Relaxed structures: Ba2Se3S

One point defect at a time was put into Ba2Se3S: Se vacancy (site 2 of 3); Se vacancy (site 3 of 3); Ba vacancy (site 2 of 2). The perfect cell has 36 atoms. Its lattice was held, and the atoms relaxed.

Ba2Se3S (P1), relaxed in r2SCAN:
36
Lattice="-5.0832 9.7156 -0.0018 4.9292 5.2479 -8.239 -7.3121 0.4728 -8.2222" pbc="T T T"
Ba -3.769 7.932 -12.415
Ba -6.311 12.79 -12.416
Se 2.465 5.537 -10.569
Se -7.39 5.592 -10.558
Se -2.463 5.565 -10.563
Se -5.004 10.423 -10.564
Se -0.077 10.395 -10.57
Se -9.932 10.45 -10.559
Se -3.689 2.8 -10.088
Se -1.303 7.63 -10.094
Se -6.231 7.658 -10.089
Se -3.845 12.488 -10.095
Ba -9.841 5.333 -8.233
Ba -4.913 5.305 -8.239
Ba 0.014 5.278 -8.244
Ba -2.527 10.135 -8.245
Ba -12.382 10.191 -8.234
Ba -7.455 10.163 -8.239
Se -6.268 3.038 -6.373
Se -1.341 3.011 -6.378
Se 1.045 7.841 -6.385
Se -8.81 7.896 -6.374
Se -3.882 7.869 -6.379
Se -1.496 12.699 -6.385
S 2.476 4.927 -6.058
S -2.452 4.954 -6.052
S -4.993 9.812 -6.053
S -0.066 9.785 -6.059
S -7.379 4.982 -6.047
S -9.921 9.84 -6.048
Ba 1.157 2.629 -4.186
Ba -3.771 2.656 -4.181
Ba -6.313 7.514 -4.182
Ba -1.385 7.487 -4.187
Se -1.305 2.355 -1.861
Se -3.847 7.213 -1.862

Ba2Se3S (P1), relaxed in PBEsol:
36
Lattice="-5.0309 9.4141 -0.0084 4.8131 5.0565 -8.2182 -7.1613 0.5033 -8.1839" pbc="T T T"
Ba -3.698 7.701 -12.371
Ba -6.214 12.408 -12.375
Se 2.357 5.315 -10.552
Se -0.158 10.023 -10.556
Se -7.303 5.418 -10.531
Se -2.473 5.367 -10.542
Se -9.818 10.125 -10.536
Se -4.988 10.074 -10.546
Se -3.78 12.136 -10.053
Se -3.58 2.773 -10.035
Se -1.265 7.429 -10.049
Se -6.095 7.48 -10.039
Ba -0.028 5.108 -8.228
Ba -4.858 5.16 -8.218
Ba -2.544 9.815 -8.232
Ba -7.374 9.867 -8.222
Se -3.813 7.606 -6.352
Se 1.017 7.555 -6.362
Se -1.498 12.262 -6.367
Se -1.297 2.899 -6.348
Se -6.127 2.95 -6.338
Se -8.643 7.657 -6.342
S -2.447 4.83 -6.032
S 2.383 4.779 -6.042
S -7.277 4.881 -6.022
S -4.962 9.537 -6.036
S -0.132 9.486 -6.046
S -9.792 9.588 -6.026
Ba 1.148 2.542 -4.172
Ba -3.682 2.593 -4.162
Ba -1.367 7.249 -4.177
Ba -6.197 7.3 -4.167
Se -1.248 2.321 -1.841
Se -3.764 7.028 -1.845
Ba -2.527 4.708 -0.024
Ba -5.042 9.415 -0.028

A neutral Se vacancy (site 2 of 3) in Ba2Se3S (P1), 36-atom cell, relaxed in r2SCAN:
35
Lattice="-5.0832 9.7156 -0.0018 4.9292 5.2479 -8.239 -7.3121 0.4728 -8.2222" pbc="T T T"
Ba -4.904 10.52 -16.429
Ba -3.77 7.918 -12.388
Ba -6.345 12.749 -12.418
Se -0.062 10.418 -10.624
Se -7.47 5.416 -10.471
Se -2.434 5.559 -10.547
Se -9.975 10.398 -10.548
Se -4.997 10.407 -10.53
Se -3.853 12.509 -10.2
Se -3.745 2.773 -10.116
Se -6.345 7.522 -10.136
Se -1.275 7.644 -10.132
Ba 0.174 5.314 -8.365
Ba -7.496 10.127 -8.273
Ba -2.518 10.142 -8.273
Ba -4.902 5.295 -8.223
Ba -0.181 14.898 -8.188
Se -1.313 3.03 -6.496
Se -6.347 3.038 -6.421
Se 1.049 7.799 -6.352
Se -8.788 7.851 -6.357
Se -3.918 7.884 -6.388
Se -1.584 12.658 -6.314
S -2.426 4.96 -6.122
S -0.072 9.742 -6.06
S -5.02 9.842 -6.146
S 2.413 4.893 -5.97
S -7.398 4.999 -6.001
S -9.903 9.798 -6.032
Ba -3.767 2.653 -4.264
Ba 1.017 2.512 -4.151
Ba -1.421 7.402 -4.203
Ba -6.321 7.789 -4.065
Se -1.986 0.924 -2.241
Se -3.808 7.188 -1.787

A neutral Se vacancy (site 2 of 3) in Ba2Se3S (P1), 36-atom cell, relaxed in PBEsol:
35
Lattice="-5.0309 9.4141 -0.0084 4.8131 5.0565 -8.2182 -7.1613 0.5033 -8.1839" pbc="T T T"
Ba -4.867 10.289 -16.365
Ba -3.724 7.74 -12.34
Ba -6.174 12.327 -12.331
Se -2.472 5.366 -10.565
Se -0.098 10.011 -10.571
Se -9.87 10.133 -10.531
Se -7.375 5.192 -10.418
Se 2.494 5.43 -10.417
Se -4.948 10.028 -10.433
Se -6.218 7.4 -10.169
Se -3.696 12.4 -10.205
Se -1.285 7.441 -10.053
Se -3.602 2.774 -10.037
Ba -7.357 9.845 -8.257
Ba -2.542 9.913 -8.294
Ba -0.035 5.115 -8.246
Ba -4.863 5.202 -8.235
Ba -0.266 14.435 -8.225
Se -6.184 2.976 -6.386
Se 1.025 7.525 -6.372
Se -3.779 7.663 -6.405
Se -1.316 2.889 -6.331
Se -8.61 7.646 -6.344
Se -1.482 12.264 -6.316
S -4.945 9.579 -6.065
S -2.505 4.798 -6.023
S 2.385 4.779 -6.022
S -7.285 4.92 -5.987
S -0.131 9.449 -6.045
S -9.808 9.548 -6.044
Ba -3.746 2.502 -4.202
Ba 1.174 2.538 -4.21
Ba -1.389 7.167 -4.18
Ba -6.147 7.391 -4.153
Se -3.727 7.02 -1.813

A neutral Se vacancy (site 3 of 3) in Ba2Se3S (P1), 36-atom cell, relaxed in r2SCAN:
35
Lattice="-5.0832 9.7156 -0.0018 4.9292 5.2479 -8.239 -7.3121 0.4728 -8.2222" pbc="T T T"
Ba -3.788 7.927 -12.426
Ba -6.299 12.794 -12.43
Se 2.398 5.548 -10.566
Se -2.47 5.56 -10.6
Se -9.925 10.417 -10.603
Se -5.011 10.421 -10.573
Se -0.08 10.409 -10.557
Se -7.333 5.575 -10.48
Se -3.698 2.785 -10.105
Se -6.179 7.645 -10.058
Se -1.306 7.631 -10.13
Se -3.897 12.49 -10.017
Ba -7.446 10.109 -8.307
Ba -9.819 5.321 -8.223
Ba -0.105 5.286 -8.202
Ba -2.518 10.115 -8.231
Ba -4.77 5.328 -8.111
Se -6.303 3.054 -6.381
Se 1.058 7.821 -6.407
Se -8.787 7.91 -6.378
Se -1.484 12.697 -6.391
Se -3.979 7.996 -6.268
S -2.301 4.786 -6.105
S 2.418 4.89 -6.081
S -9.865 9.881 -6.096
S -5.058 10.002 -6.105
S -7.384 5.005 -6.014
S -0.072 9.747 -6.044
Ba -1.427 7.297 -4.263
Ba -3.747 2.743 -4.234
Ba 1.178 2.662 -4.155
Ba -6.347 7.547 -4.123
Se -1.325 2.349 -1.911
Se -3.83 7.22 -1.836
Ba -0.001 0.022 -0.035

A neutral Se vacancy (site 3 of 3) in Ba2Se3S (P1), 36-atom cell, relaxed in PBEsol:
35
Lattice="-5.0309 9.4141 -0.0084 4.8131 5.0565 -8.2182 -7.1613 0.5033 -8.1839" pbc="T T T"
Ba -3.736 7.685 -12.388
Ba -6.164 12.428 -12.386
Se 2.251 5.328 -10.564
Se -2.481 5.367 -10.583
Se -7.265 5.394 -10.526
Se -0.184 10.049 -10.539
Se -9.764 10.089 -10.486
Se -4.972 10.073 -10.545
Se -1.243 7.42 -10.116
Se -3.531 2.758 -10.014
Se -6.07 7.462 -10.039
Se -3.812 12.138 -9.955
Ba 4.758 5.064 -8.258
Ba -0.196 5.115 -8.173
Ba -4.806 5.168 -8.156
Ba -2.538 9.743 -8.19
Ba -7.282 9.822 -8.232
Se 1.035 7.528 -6.4
Se -8.611 7.672 -6.367
Se -1.484 12.248 -6.362
Se -6.195 2.955 -6.344
Se -3.833 7.562 -6.226
S 2.282 4.702 -6.055
S -2.466 4.924 -6.112
S -9.704 9.645 -6.085
S -4.953 9.659 -6.084
S -7.307 4.9 -5.986
S -0.103 9.461 -6.041
Ba -3.667 2.729 -4.23
Ba -1.379 7.172 -4.205
Ba 1.22 2.486 -4.116
Ba -6.21 7.349 -4.137
Se -1.279 2.304 -1.916
Se -3.761 7.029 -1.803
Ba -2.497 4.691 -0.034

A neutral Ba vacancy (site 2 of 2) in Ba2Se3S (P1), 36-atom cell, relaxed in r2SCAN:
35
Lattice="-5.0832 9.7156 -0.0018 4.9292 5.2479 -8.239 -7.3121 0.4728 -8.2222" pbc="T T T"
Ba -7.424 15.411 -16.388
Ba -3.69 7.958 -12.38
Ba -6.289 12.808 -12.425
Se -0.158 10.345 -10.694
Se 2.479 5.616 -10.577
Se -7.394 5.598 -10.506
Se -2.404 5.619 -10.498
Se -9.967 10.441 -10.539
Se -4.974 10.452 -10.533
Se -3.711 2.795 -10.159
Se -1.188 7.649 -10.109
Se -6.229 7.672 -10.065
Se -3.808 12.526 -10.106
Ba 2.299 10.003 -8.352
Ba -4.9 5.273 -8.207
Ba 0.076 5.312 -8.221
Ba -2.517 10.147 -8.232
Ba -7.497 10.23 -8.189
Se -8.854 7.787 -6.506
Se -3.903 7.884 -6.367
Se -6.188 3.053 -6.283
Se -1.416 3.099 -6.343
Se 1.066 7.839 -6.299
Se -1.51 12.679 -6.335
S -2.378 5.084 -6.16
S -7.416 4.926 -6.131
S -9.893 9.73 -6.085
S -5.004 9.834 -6.106
S 2.498 4.92 -5.999
S -0.07 9.772 -6.035
Ba 1.071 2.621 -4.196
Ba -6.39 7.541 -4.246
Ba -1.406 7.456 -4.163
Se -3.996 7.158 -1.901
Se -1.209 2.299 -1.799

A neutral Ba vacancy (site 2 of 2) in Ba2Se3S (P1), 36-atom cell, relaxed in PBEsol:
35
Lattice="-5.0309 9.4141 -0.0084 4.8131 5.0565 -8.2182 -7.1613 0.5033 -8.1839" pbc="T T T"
Ba -2.321 5.55 -16.315
Ba -6.156 12.444 -12.364
Ba -3.601 7.731 -12.337
Se -0.23 9.955 -10.73
Se 2.137 5.514 -10.63
Se -7.315 5.385 -10.491
Se -2.389 5.446 -10.453
Se -9.85 10.114 -10.497
Se -4.86 10.12 -10.511
Se -3.588 2.772 -10.129
Se -1.018 7.427 -10.103
Se -6.13 7.505 -10.044
Se -3.698 12.268 -10.027
Ba 2.178 9.644 -8.351
Ba -4.861 5.134 -8.212
Ba -2.487 9.822 -8.243
Ba -7.393 9.931 -8.2
Ba -0.046 5.115 -8.105
Se -8.675 7.541 -6.496
Se -3.82 7.612 -6.37
Se 1.041 7.55 -6.253
Se -1.481 12.234 -6.309
Se -6.01 2.976 -6.223
Se -1.433 2.951 -6.245
S -7.297 4.828 -6.111
S -2.473 4.906 -6.053
S -9.747 9.481 -6.101
S -4.953 9.551 -6.119
S 2.42 4.757 -5.984
S -0.132 9.468 -5.994
Ba 1.085 2.508 -4.199
Ba -6.282 7.358 -4.241
Ba -1.417 7.207 -4.135
Se -3.947 6.973 -1.869
Se -1.165 2.213 -1.815
